Relaxed structures: TaTiRu3Co3

In TaTiRu3Co3, every Ti atom was replaced by Mo or W. Each began in the structure of TaTiRu3Co3, and the atoms and the lattice relaxed within its symmetry.

TaMoRu3Co3 (P4mm), relaxed in PBEsol (VASP):
{"group": "P4mm", "cell": {"a": 3.718, "c": 7.379}, "sites": [["Co", "1a", 0, 0, 0.7401], ["Co", "2c", 0, 0.5, 0.5005], ["Mo", "1b", 0.5, 0.5, 0.2577], ["Ru", "1a", 0, 0, 0.2659], ["Ru", "2c", 0, 0.5, 0.9993], ["Ta", "1b", 0.5, 0.5, 0.7366]]}

TaWRu3Co3 (P4mm), relaxed in PBEsol (VASP):
{"group": "P4mm", "cell": {"a": 3.726, "c": 7.38}, "sites": [["Co", "1a", 0, 0, 0.7397], ["Co", "2c", 0, 0.5, 0.5008], ["Ru", "1a", 0, 0, 0.266], ["Ru", "2c", 0, 0.5, 0.9986], ["Ta", "1b", 0.5, 0.5, 0.7373], ["W", "1b", 0.5, 0.5, 0.2584]]}
